Relaxed structures: KBiHf2O6

A uniaxial stress strained KBiHf2O6 along [100]. Positive strain is tensile. Indices refer to the conventional cell of the ordered crystal (Pmm2). The atoms and the rest of the lattice relaxed, so that the only stress is the imposed one.

KBiHf2O6 (Pmm2), -1.5% uniaxial strain along [100], relaxed in PBEsol (VASP):
{"group": "Pmm2", "cell": {"a": 4.007, "b": 8.28, "c": 4.153}, "sites": [["Bi", "1c", 0.5, 0, 0.3018], ["Hf", "2g", 0, 0.2572, 0.914], ["K", "1d", 0.5, 0.5, 0.414], ["O", "1a", 0, 0, 0.003], ["O", "1b", 0, 0.5, 0.9336], ["O", "2g", 0, 0.2409, 0.4368], ["O", "2h", 0.5, 0.2148, 0.9631]]}

KBiHf2O6 (Pmm2), +1.5% uniaxial strain along [100], relaxed in PBEsol (VASP):
{"group": "Pmm2", "cell": {"a": 4.129, "b": 8.226, "c": 4.124}, "sites": [["Bi", "1c", 0.5, 0, 0.2952], ["Hf", "2g", 0, 0.256, 0.9184], ["K", "1d", 0.5, 0.5, 0.4186], ["O", "1a", 0, 0, 0.0026], ["O", "1b", 0, 0.5, 0.9375], ["O", "2g", 0, 0.2409, 0.4371], ["O", "2h", 0.5, 0.2165, 0.9575]]}

KBiHf2O6 (Pmm2), +3% uniaxial strain along [100], relaxed in PBEsol (VASP):
{"group": "Pmm2", "cell": {"a": 4.19, "b": 8.203, "c": 4.113}, "sites": [["Bi", "1c", 0.5, 0, 0.2917], ["Hf", "2g", 0, 0.2555, 0.9199], ["K", "1d", 0.5, 0.5, 0.4204], ["O", "1a", 0, 0, 0.0025], ["O", "1b", 0, 0.5, 0.9391], ["O", "2g", 0, 0.2411, 0.4375], ["O", "2h", 0.5, 0.2171, 0.9557]]}

KBiHf2O6 (Pmm2), +3% uniaxial strain along [100], other dimensions held, relaxed in PBEsol (VASP):
{"group": "Pmm2", "cell": {"a": 4.19, "b": 8.251, "c": 4.137}, "sites": [["Bi", "1c", 0.5, 0, 0.2883], ["Hf", "2g", 0, 0.2559, 0.9196], ["K", "1d", 0.5, 0.5, 0.4195], ["O", "1a", 0, 0, 0.003], ["O", "1b", 0, 0.5, 0.9385], ["O", "2g", 0, 0.2419, 0.4387], ["O", "2h", 0.5, 0.2169, 0.957]]}
